Cubic Cu12Al3Ge from first principles

This crystal was modelled from Fe3Ge (Pm-3m) by replacing Fe by Cu, then replacing 75% of the Ge by Al in an ordered pattern.

How was it computed?
Structure relaxed by r2SCAN in the program VASP. Relaxed separately: the machine-learned potential PET-OMAD-S.

Computing times, on virtual CPUs of a shared Intel Xeon server
Method | k-points | One run
r2SCAN (VASP) | 6×6×6 | 3.3 min on 6 CPUs
PET-OMAD-S | n/a | under 1 s on 1 CPU
One run is the wall time to compute the 16-atom cell from scratch, at fixed geometry with those k-points, plus any analysis of its bands, orbitals and charges, which differs between methods.

The density of states is a broadened average over interpolated bands, and can be 20% or more from the value at the Fermi level itself.

Where are the atoms?
Cubic, Im-3m (No. 229), with a = 7.295 Å
Cu 24h (0, 0.251, 0.251)
Al 6b (0, 0, 1/2)
Ge 2a (0, 0, 0)

What does the calculation predict?
Property | r2SCAN | PET-OMAD-S
Formation energy (eV/atom) | −0.134 | −0.148
Volume per atom (Å³) | 12.13 | 12.02
Bulk modulus (GPa) | n/a | 131
Density of states within 0.4 eV of E_F (states/eV per atom) | 0.27 | n/a

It has no band gap in r2SCAN, and the states at the Fermi level are mainly Cu d and Cu p.

What is known of its stability?
At 0 K, PET-OMAD-S finds no imaginary vibration at the zone centre.